Computed properties of CaNiBr6 (R-3)

CaNiBr6 was built from CaNiF6 (R-3) by replacing F by Br.

Method
HSE06: hybrid DFT (VASP), gave the structure
r2SCAN: meta-GGA DFT (VASP), relaxed for itself
PBEsol+U: local-orbital DFT (SIESTA; U = 5 eV on Ni 3d), relaxed for itself

Computing times, on virtual CPUs of a shared AMD EPYC server
Method | k-points | One run
HSE06 (VASP) | 2×2×2 | not given
r2SCAN (VASP) | 5×5×5 | not given
PBEsol+U (SIESTA) | 5×5×5 | 82 s on 2 CPUs
r2SCAN+rVV10 (VASP) | 5×5×5 | not given
SCAN+rVV10 (VASP) | 5×5×5 | not given
HSE12s (VASP) | 3×3×3 | not given
PBEsol+DMFT (w2dynamics) | 6×6×6 | not given
One run is the wall time to compute the 8-atom cell from scratch, at fixed geometry with those k-points, plus any analysis of its bands, orbitals and charges, which differs between methods. Semilocal runs correct the energies, forces and stresses of HSE06 (VASP) and HSE12s (VASP) for a coarse k-mesh, and a single run's time leaves them out. DMFT's k-points and times are for primitive cells, which can have fewer atoms, and one run covers its bands and all the iterations of its loop.

The properties listed below are for a state with no moment on Ni. The formation energy's elemental references include the Br2 molecule. The HSE06 k-mesh is coarse, which can put its gap about 0.1 eV off.

Properties
Property | HSE06 | r2SCAN | PBEsol+U
Band gap (eV) | 1.24 | 0.48 | 0.33
Formation energy (eV/atom) | −0.925 | −1.071 | n/a
Volume per atom (Å³) | 28.22 | 27.66 | 25.57
Bulk modulus (GPa) | 23 | 27 | 40
Shear modulus (GPa) | 11 | 11 | 11
Debye temperature from elasticity (K) | 173 | 176 | 177

In HSE06 the gap is indirect; the valence edge is mainly Br p; the conduction edge is mainly Ni d and Br p. Dynamical mean-field theory (PBEsol+DMFT in w2dynamics; U = 8.9 eV and J = 0.93 eV on Ni d; a static U of 3 eV on Br p) describes the paramagnet at 600 K. Such results depend on U and J, and a gap is typically 0.6 eV off. The paramagnet is an insulator, whose states are 2% Ni d just below the gap and 26% just above. It has a gap of about 0.6 eV and no large unscreened d moment.

Stability
At 0 K, PBEsol in the program VASP finds no imaginary vibration at the zone centre, though the machine-learned potential PET-OMAD-S finds a vibration that is very soft or unstable.

Structure
The crystal is trigonal (R-3). Its primitive cell in POSCAR format:
CaNiBr6
1.0
5.257 -3.5607 3.2795
0.814 -7.0998 0
5.257 -3.5607 -3.2795
Br Ca Ni
6 1 1
Direct
0.8875 0.295 0.5434
0.1125 0.705 0.4566
0.295 0.5434 0.8875
0.705 0.4566 0.1125
0.5434 0.8875 0.295
0.4566 0.1125 0.705
0 0 0
0.5 0.5 0.5

Ca has 6 Br at 2.97 Å; Ni has 6 Br at 2.38 Å.